Computed properties of FeMn2CSn (P4/mmm)

The starting structure is that of Mn3SnC (Pm-3m), with 1/3 of the Mn replaced by Fe in one ordered arrangement.

We optimised the atoms and lattice with plane-wave PBE in VASP, keeping the symmetry. We then ran PBEsol (Quantum ESPRESSO) on the result. For comparison we relaxed it with the machine-learned potential SevenNet-0 and r2SCAN (VASP).

Computing times, on virtual CPUs of a shared server
Method | k-points | One run
PBE (VASP) | 9×9×9 | not given
PBEsol (Quantum ESPRESSO) | 9×9×9 | 9.2 min on 4 CPUs
r2SCAN (VASP) | 9×9×9 | not given
SevenNet-0 | n/a | under 1 s on 1 CPU
One run is the wall time to compute the 5-atom cell from scratch, at fixed geometry with those k-points, plus any analysis of its bands, orbitals and charges, which differs between methods.

The density of states is a broadened average over interpolated bands, and can be 20% or more from the value at the Fermi level itself. The formation energy's elemental references include diamond-cubic C and antiferromagnetic fcc Mn. Bulk FeMn2CSn was computed with parallel spins. At its relaxed geometry under PBE, the lower of two antiparallel starts ends within 15 meV per magnetic atom, so the true order is left open. The k-mesh alone can make changes of about 3% in the density of states, so its trend here is hardly resolved.

data_FeMn2CSn
_symmetry_space_group_name_H-M 'P4/mmm'
_symmetry_Int_Tables_number 123
_cell_length_a 3.876
_cell_length_b 3.876
_cell_length_c 3.896
_cell_angle_alpha 90
_cell_angle_beta 90
_cell_angle_gamma 90
loop_
_atom_site_label
_atom_site_fract_x
_atom_site_fract_y
_atom_site_fract_z
C1 0.5 0.5 0.5
Mn1 0 0.5 0.5
Fe1 0.5 0.5 0
Sn1 0 0 0

Property | Method and value
Formation energy (eV/atom) | PBE gives −0.030, SevenNet-0 gives −0.055
Spin moment per atom (μB) | PBE gives 0.65, r2SCAN gives 1.84, PBEsol gives 0.72
Volume per atom (Å³) | PBE gives 11.71, SevenNet-0 gives 11.91
Bulk modulus (GPa) | SevenNet-0 gives 193
Density of states at E_F (states/eV per atom) | PBE gives 0.91, r2SCAN gives 0.52, PBEsol gives 0.90

It has no band gap in PBE, and the states at the Fermi level are mainly Mn d and Fe d.

At 0 K, SevenNet-0 finds no imaginary vibration in a supercell of 40 atoms.